Orthorhombic CsRbCrO3 from first principles

The starting structure is that of Rb2TiO3 (Cmce), with Ti replaced by Cr, and the Rb on one of its sites replaced by Cs.

VASP relaxed the atoms and the lattice in PBE+U, with PBE PAW potentials (O, Cr_pv, Rb_sv, Cs_sv), a 520 eV cutoff, Gaussian smearing of 0.05 eV, U = 3.7 eV on Cr d and 4×4×2 k-points along the computed cell's own vectors. r2SCAN was run once at that geometry, with no U, from the same starting spins. Its potential for Cr has the 3p shell in the core. The spins are collinear and spin–orbit coupling is left out, so no moment has an orbital part. An atom's moment is the part within a sphere round it, so the atoms' moments needn't add up to the cell's. In a test, such moments on V to Ni lay typically 0.2 to 0.4 μB from measured ordered moments. In a test, a search of spin orders like the one below ended with antiparallel spins for three in four known antiferromagnets, and with parallel ones for seven in eight ferromagnets.

Computing times, on virtual CPUs of a shared Intel Xeon server
Method | k-points | Work | Runs | Total CPU time
PBE+U (VASP) | 4×4×2 | 1 cell of 24 atoms, relaxed | 7 | 5.5 h
r2SCAN (VASP) | 4×4×2 | 1 cell of 24 atoms, fixed geometry | 1 | 1.7 h
A total includes any relaxation, mostly from another method's geometry, and further runs for band edges, spin states, other properties or references, whose cells and meshes can differ.

The PBE+U formation energy is against the pure elements, each relaxed by the same method but with no U on Cr. It includes the fitted corrections of Wang et al. (2021) that the Materials Project uses: −0.687 eV for each O and −1.999 eV for each Cr. In a test on known compounds, such values lay typically 0.05 eV per atom from measured enthalpies, and over 0.18 in one case of ten. It doesn't show whether the crystal is stable against other compounds.

The crystal is orthorhombic (Cmce). Its 24-atom cell in JSON:
{"lattice_angstrom": [[2.9886, -6.3141, 0.0], [2.9886, 6.3141, 0.0], [0.0, 0.0, 13.6644]], "species": ["O", "O", "O", "O", "O", "O", "O", "O", "O", "O", "O", "O", "Cr", "Cr", "Cr", "Cr", "Rb", "Rb", "Rb", "Rb", "Cs", "Cs", "Cs", "Cs"], "fractional": [[0.4806, 0.0194, 0.25], [0.0194, 0.4806, 0.75], [0.5194, 0.9806, 0.75], [0.9806, 0.5194, 0.25], [0.8935, 0.1065, 0.3632], [0.1065, 0.8935, 0.6368], [0.6065, 0.3935, 0.8632], [0.1765, 0.8235, 0.0695], [0.6765, 0.3235, 0.4305], [0.3235, 0.6765, 0.5695], [0.8235, 0.1765, 0.9305], [0.3935, 0.6065, 0.1368], [0.2597, 0.7403, 0.1717], [0.2403, 0.7597, 0.6717], [0.7403, 0.2597, 0.8283], [0.7597, 0.2403, 0.3283], [0.8568, 0.1432, 0.574], [0.3568, 0.6432, 0.926], [0.6432, 0.3568, 0.074], [0.1432, 0.8568, 0.426], [0.9476, 0.0524, 0.1382], [0.0524, 0.9476, 0.8618], [0.5524, 0.4476, 0.6382], [0.4476, 0.5524, 0.3618]]}

Spin moments in μB, in the same order of atoms:
PBE+U: 0.00 0.00 0.00 0.00 0.02 −0.02 0.02 −0.03 0.03 −0.03 0.03 −0.02 1.92 1.92 −1.92 −1.92 0.00 0.00 0.00 0.00 0.00 0.00 0.00 0.00
r2SCAN: 0.00 0.00 0.00 0.00 −0.02 0.02 −0.02 0.00 0.00 0.00 0.00 0.02 1.75 1.75 −1.75 −1.75 0.00 0.00 0.00 0.00 0.00 0.00 0.00 0.00

Property | Method and value
Net spin moment of the 24-atom cell | PBE+U gives 0.00 μB, r2SCAN gives 0.00 μB
Formation energy | PBE+U gives −1.962 eV/atom
Volume | PBE+U gives 21.49 Å³ per atom

In PBE+U the state given has antiparallel spins that cancel, and a gap at the computed k-points. Its spins started with sizes of 4 μB on Cr. The crystal was first relaxed from a start with parallel spins, and two other patterns of signs were then tried at that geometry. The lower lay 29 meV per atom of Cr below the first state, so it was relaxed in its turn and is the one given. The first had parallel spins, with a net moment of 8.00 μB for this cell. An order that wasn't tried may lie lower. The relaxation kept the symmetry of the atoms and their starting spins. Any distortions of under 0.02 Å were then averaged out.